Relaxed structures: NbNi2Al

The amount of Au in NbNi2Al was varied, by putting it in place of one Ni atom in cells of 40, 16 and 8 atoms. In each cell the atoms and the lattice relaxed.

NbNi2Al (P4/mmm), relaxed in LDA (GPAW):
{"group": "P4/mmm", "cell": {"a": 2.737, "c": 6.594}, "sites": [["Al", "1d", 0.5, 0.5, 0.5], ["Nb", "1c", 0.5, 0.5, 0], ["Ni", "2g", 0, 0, 0.279]]}

NbNi2Al (P4/mmm), relaxed in SG4 (VASP):
{"group": "P4/mmm", "cell": {"a": 2.765, "c": 6.662}, "sites": [["Al", "1d", 0.5, 0.5, 0.5], ["Nb", "1c", 0.5, 0.5, 0], ["Ni", "2g", 0, 0, 0.2789]]}

NbNi2Al (P4/mmm), relaxed in r2SCAN+SOC (our DFT code):
{"group": "P4/mmm", "cell": {"a": 2.771, "c": 6.693}, "sites": [["Al", "1d", 0.5, 0.5, 0.5], ["Nb", "1c", 0.5, 0.5, 0], ["Ni", "2g", 0, 0, 0.2817]]}

NbNi2Al (P4/mmm), relaxed in HSE06 (our DFT code):
{"group": "P4/mmm", "cell": {"a": 2.774, "c": 6.643}, "sites": [["Al", "1d", 0.5, 0.5, 0.5], ["Nb", "1c", 0.5, 0.5, 0], ["Ni", "2g", 0, 0, 0.2826]]}

NbNi2Al (P4/mmm), relaxed in HSEsol (our DFT code):
{"group": "P4/mmm", "cell": {"a": 2.753, "c": 6.587}, "sites": [["Al", "1d", 0.5, 0.5, 0.5], ["Nb", "1c", 0.5, 0.5, 0], ["Ni", "2g", 0, 0, 0.2824]]}

NbNi2Al (P4/mmm), relaxed in optB88-vdW (CP2K):
{"group": "P4/mmm", "cell": {"a": 2.791, "c": 6.755}, "sites": [["Al", "1d", 0.5, 0.5, 0.5], ["Nb", "1c", 0.5, 0.5, 0], ["Ni", "2g", 0, 0, 0.2806]]}

Au substituting for Ni in NbNi2Al (P4/mmm), 5% Au, relaxed in r2SCAN (our DFT code):
{"group": "I4", "cell": {"a": 8.817, "c": 13.428}, "sites": [["Al", "4b", 0, 0.5, 0.2512], ["Al", "8c", 0.0995, 0.1994, 0.251], ["Al", "8c", 0.104, 0.2066, 0.7437], ["Au", "2a", 0, 0, 0.8584], ["Nb", "4b", 0, 0.5, 0.4993], ["Nb", "8c", 0.0986, 0.1997, 0.5002], ["Nb", "8c", 0.1033, 0.2046, 0.0045], ["Ni", "2a", 0, 0, 0.1408], ["Ni", "2a", 0, 0, 0.36], ["Ni", "2a", 0, 0, 0.6401], ["Ni", "8c", 0.0958, 0.7011, 0.1402], ["Ni", "8c", 0.0997, 0.698, 0.641], ["Ni", "8c", 0.1001, 0.6994, 0.8593], ["Ni", "8c", 0.1021, 0.6998, 0.3599]]}

Au substituting for Ni in NbNi2Al (P4/mmm), 5% Au, relaxed in PBEsol (our DFT code):
{"group": "I4", "cell": {"a": 8.782, "c": 13.39}, "sites": [["Al", "4b", 0, 0.5, 0.2515], ["Al", "8c", 0.0994, 0.1994, 0.2511], ["Al", "8c", 0.104, 0.2066, 0.7436], ["Au", "2a", 0, 0, 0.8591], ["Nb", "4b", 0, 0.5, 0.4992], ["Nb", "8c", 0.0986, 0.1996, 0.5002], ["Nb", "8c", 0.1033, 0.2045, 0.0044], ["Ni", "2a", 0, 0, 0.1396], ["Ni", "2a", 0, 0, 0.3612], ["Ni", "2a", 0, 0, 0.6393], ["Ni", "8c", 0.0957, 0.701, 0.1391], ["Ni", "8c", 0.0997, 0.6978, 0.6399], ["Ni", "8c", 0.1, 0.6998, 0.8604], ["Ni", "8c", 0.1022, 0.6998, 0.3611]]}

Au substituting for Ni in NbNi2Al (P4/mmm), 5% Au, relaxed in SG4 (VASP):
{"group": "I4", "cell": {"a": 8.79, "c": 13.379}, "sites": [["Al", "4b", 0, 0.5, 0.2515], ["Al", "8c", 0.0995, 0.1995, 0.2511], ["Al", "8c", 0.104, 0.2065, 0.7437], ["Au", "2a", 0, 0, 0.8592], ["Nb", "4b", 0, 0.5, 0.4992], ["Nb", "8c", 0.0986, 0.1996, 0.5002], ["Nb", "8c", 0.1032, 0.2044, 0.0043], ["Ni", "2a", 0, 0, 0.1394], ["Ni", "2a", 0, 0, 0.3614], ["Ni", "2a", 0, 0, 0.6392], ["Ni", "8c", 0.0958, 0.7009, 0.1388], ["Ni", "8c", 0.0997, 0.6978, 0.6396], ["Ni", "8c", 0.0999, 0.7, 0.8607], ["Ni", "8c", 0.1021, 0.6999, 0.3613]]}

Au substituting for Ni in NbNi2Al (P4/mmm), 5% Au, relaxed in r2SCAN+SOC (our DFT code):
{"group": "I4", "cell": {"a": 8.818, "c": 13.421}, "sites": [["Al", "4b", 0, 0.5, 0.2512], ["Al", "8c", 0.0996, 0.1994, 0.2511], ["Al", "8c", 0.1039, 0.2065, 0.7438], ["Au", "2a", 0, 0, 0.8582], ["Nb", "4b", 0, 0.5, 0.4993], ["Nb", "8c", 0.0987, 0.1997, 0.5002], ["Nb", "8c", 0.1032, 0.2044, 0.0044], ["Ni", "2a", 0, 0, 0.1408], ["Ni", "2a", 0, 0, 0.3601], ["Ni", "2a", 0, 0, 0.6402], ["Ni", "8c", 0.0958, 0.7011, 0.1402], ["Ni", "8c", 0.0998, 0.698, 0.641], ["Ni", "8c", 0.1, 0.6995, 0.8593], ["Ni", "8c", 0.102, 0.6998, 0.36]]}

Au substituting for Ni in NbNi2Al (P4/mmm), 5% Au, relaxed in HSE06 (our DFT code):
{"group": "I4", "cell": {"a": 8.797, "c": 13.407}, "sites": [["Al", "4b", 0, 0.5, 0.2512], ["Al", "8c", 0.0995, 0.1994, 0.2513], ["Al", "8c", 0.1041, 0.2067, 0.7433], ["Au", "2a", 0, 0, 0.8588], ["Nb", "4b", 0, 0.5, 0.4994], ["Nb", "8c", 0.0986, 0.1996, 0.5003], ["Nb", "8c", 0.1035, 0.205, 0.0045], ["Ni", "2a", 0, 0, 0.1417], ["Ni", "2a", 0, 0, 0.3593], ["Ni", "2a", 0, 0, 0.6411], ["Ni", "8c", 0.0956, 0.7014, 0.1409], ["Ni", "8c", 0.0996, 0.6999, 0.8584], ["Ni", "8c", 0.0998, 0.6978, 0.6416], ["Ni", "8c", 0.1019, 0.6997, 0.3592]]}

Au substituting for Ni in NbNi2Al (P4/mmm), 5% Au, relaxed in HSEsol (our DFT code):
{"group": "I4", "cell": {"a": 8.729, "c": 13.297}, "sites": [["Al", "4b", 0, 0.5, 0.2513], ["Al", "8c", 0.0995, 0.1994, 0.2514], ["Al", "8c", 0.1041, 0.2067, 0.7432], ["Au", "2a", 0, 0, 0.8588], ["Nb", "4b", 0, 0.5, 0.4993], ["Nb", "8c", 0.0986, 0.1996, 0.5002], ["Nb", "8c", 0.1035, 0.205, 0.0045], ["Ni", "2a", 0, 0, 0.1416], ["Ni", "2a", 0, 0, 0.3595], ["Ni", "2a", 0, 0, 0.6411], ["Ni", "8c", 0.0955, 0.7014, 0.1408], ["Ni", "8c", 0.0995, 0.7002, 0.8585], ["Ni", "8c", 0.0998, 0.6977, 0.6415], ["Ni", "8c", 0.1019, 0.6997, 0.3593]]}

Au substituting for Ni in NbNi2Al (P4/mmm), 12.5% Au, relaxed in r2SCAN (our DFT code):
{"group": "I4mm", "cell": {"a": 5.611, "c": 13.559}, "sites": [["Al", "8c", 0.2416, 0.2416, 0.7547], ["Au", "2a", 0, 0, 0.1412], ["Nb", "8c", 0.2452, 0.2452, 0.4955], ["Ni", "2a", 0, 0, 0.3572], ["Ni", "2a", 0, 0, 0.6384], ["Ni", "2a", 0, 0, 0.8639], ["Ni", "4b", 0, 0.5, 0.1408], ["Ni", "4b", 0, 0.5, 0.3584]]}

Au substituting for Ni in NbNi2Al (P4/mmm), 12.5% Au, relaxed in PBEsol (our DFT code):
{"group": "I4mm", "cell": {"a": 5.591, "c": 13.506}, "sites": [["Al", "8c", 0.2416, 0.2416, 0.7547], ["Au", "2a", 0, 0, 0.1404], ["Nb", "8c", 0.2452, 0.2452, 0.4956], ["Ni", "2a", 0, 0, 0.358], ["Ni", "2a", 0, 0, 0.6371], ["Ni", "2a", 0, 0, 0.8652], ["Ni", "4b", 0, 0.5, 0.1394], ["Ni", "4b", 0, 0.5, 0.3597]]}

Au substituting for Ni in NbNi2Al (P4/mmm), 12.5% Au, relaxed in SG4 (VASP):
{"group": "I4mm", "cell": {"a": 5.594, "c": 13.498}, "sites": [["Al", "8c", 0.2417, 0.2417, 0.7546], ["Au", "2a", 0, 0, 0.1403], ["Nb", "8c", 0.2453, 0.2453, 0.4957], ["Ni", "2a", 0, 0, 0.3581], ["Ni", "2a", 0, 0, 0.6368], ["Ni", "2a", 0, 0, 0.8654], ["Ni", "4b", 0, 0.5, 0.1391], ["Ni", "4b", 0, 0.5, 0.3599]]}

Au substituting for Ni in NbNi2Al (P4/mmm), 12.5% Au, relaxed in r2SCAN+SOC (our DFT code):
{"group": "I4mm", "cell": {"a": 5.611, "c": 13.551}, "sites": [["Al", "8c", 0.2417, 0.2417, 0.7546], ["Au", "2a", 0, 0, 0.1413], ["Nb", "8c", 0.2454, 0.2454, 0.4956], ["Ni", "2a", 0, 0, 0.3572], ["Ni", "2a", 0, 0, 0.6385], ["Ni", "2a", 0, 0, 0.8637], ["Ni", "4b", 0, 0.5, 0.1408], ["Ni", "4b", 0, 0.5, 0.3585]]}

Au substituting for Ni in NbNi2Al (P4/mmm), 12.5% Au, relaxed in HSE06 (our DFT code):
{"group": "I4mm", "cell": {"a": 5.597, "c": 13.548}, "sites": [["Al", "8c", 0.2418, 0.2418, 0.7551], ["Au", "2a", 0, 0, 0.1407], ["Nb", "8c", 0.2453, 0.2453, 0.4953], ["Ni", "2a", 0, 0, 0.3562], ["Ni", "2a", 0, 0, 0.6394], ["Ni", "2a", 0, 0, 0.8623], ["Ni", "4b", 0, 0.5, 0.142], ["Ni", "4b", 0, 0.5, 0.358]]}

Au substituting for Ni in NbNi2Al (P4/mmm), 12.5% Au, relaxed in HSEsol (our DFT code):
{"group": "I4mm", "cell": {"a": 5.555, "c": 13.434}, "sites": [["Al", "8c", 0.2417, 0.2417, 0.7551], ["Au", "2a", 0, 0, 0.1407], ["Nb", "8c", 0.2453, 0.2453, 0.4953], ["Ni", "2a", 0, 0, 0.3562], ["Ni", "2a", 0, 0, 0.6392], ["Ni", "2a", 0, 0, 0.8625], ["Ni", "4b", 0, 0.5, 0.1418], ["Ni", "4b", 0, 0.5, 0.3581]]}

Au substituting for Ni in NbNi2Al (P4/mmm), 25% Au, relaxed in r2SCAN (our DFT code):
8
Lattice="-2.8191 2.8191 0 -2.8191 -2.8191 0 2.8191 0 6.9459" pbc="T T T"
Au 0 0 1.919
Ni -2.819 0 1.966
Al -1.41 -1.41 3.605
Al -1.41 1.41 3.605
Ni -2.819 0 4.974
Ni 0 0 5.018
Nb -1.41 -1.41 6.821
Nb -1.41 1.41 6.821

Au substituting for Ni in NbNi2Al (P4/mmm), 25% Au, relaxed in PBEsol (our DFT code):
8
Lattice="-2.8038 2.8038 0 -2.8038 -2.8038 0 2.8038 0 6.936" pbc="T T T"
Ni -2.804 0 1.937
Au 0 0 1.905
Al -1.402 -1.402 3.599
Al -1.402 1.402 3.599
Ni -2.804 0 4.985
Ni 0 0 5.026
Nb -1.402 -1.402 6.815
Nb -1.402 1.402 6.815

Au substituting for Ni in NbNi2Al (P4/mmm), 25% Au, relaxed in LDA (GPAW):
8
Lattice="-2.7746 2.7746 0 -2.7746 -2.7746 0 2.7746 0 6.9007" pbc="T T T"
Ni -2.775 0 1.927
Au 0 0 1.892
Al -1.387 -1.387 3.586
Al -1.387 1.387 3.586
Ni -2.775 0 4.96
Ni 0 0 5.005
Nb -1.387 -1.387 6.774
Nb -1.387 1.387 6.774

Au substituting for Ni in NbNi2Al (P4/mmm), 25% Au, relaxed in SG4 (VASP):
8
Lattice="-2.8061 2.8061 0 -2.8061 -2.8061 0 2.8061 0 6.9234" pbc="T T T"
Ni -2.806 0 1.926
Au 0 0 1.901
Al -1.403 -1.403 3.59
Al -1.403 1.403 3.59
Ni -2.806 0 4.981
Ni 0 0 5.018
Nb -1.403 -1.403 6.805
Nb -1.403 1.403 6.805

Au substituting for Ni in NbNi2Al (P4/mmm), 25% Au, relaxed in r2SCAN+SOC (our DFT code):
8
Lattice="-2.8193 2.8193 0 -2.8193 -2.8193 0 2.8193 0 6.9345" pbc="T T T"
Au 0 0 1.919
Ni -2.819 0 1.961
Al -1.41 -1.41 3.596
Al -1.41 1.41 3.596
Ni -2.819 0 4.966
Ni 0 0 5.01
Nb -1.41 -1.41 6.813
Nb -1.41 1.41 6.813

Au substituting for Ni in NbNi2Al (P4/mmm), 25% Au, relaxed in HSE06 (our DFT code):
8
Lattice="-2.8193 2.8193 0 -2.8193 -2.8193 0 2.8193 0 6.9149" pbc="T T T"
Au 0 0 1.903
Ni -2.819 0 1.982
Al -1.41 -1.41 3.595
Al -1.41 1.41 3.595
Ni -2.819 0 4.94
Ni 0 0 4.981
Nb -1.41 -1.41 6.789
Nb -1.41 1.41 6.789

Au substituting for Ni in NbNi2Al (P4/mmm), 25% Au, relaxed in HSEsol (our DFT code):
8
Lattice="-2.7932 2.7932 0 -2.7932 -2.7932 0 2.7932 0 6.8794" pbc="T T T"
Au 0 0 1.894
Ni -2.793 0 1.963
Al -1.397 -1.397 3.577
Al -1.397 1.397 3.577
Ni -2.793 0 4.918
Ni 0 0 4.96
Nb -1.397 -1.397 6.755
Nb -1.397 1.397 6.755

Au substituting for Ni in NbNi2Al (P4/mmm), 25% Au, relaxed in optB88-vdW (CP2K):
8
Lattice="-2.8324 2.8324 0 -2.8324 -2.8324 0 2.8324 0 7.0386" pbc="T T T"
Au 0 0 1.943
Ni -2.832 0 1.977
Al -1.416 -1.416 3.656
Al -1.416 1.416 3.656
Ni -2.832 0 5.043
Ni 0 0 5.095
Nb -1.416 -1.416 6.911
Nb -1.416 1.416 6.911
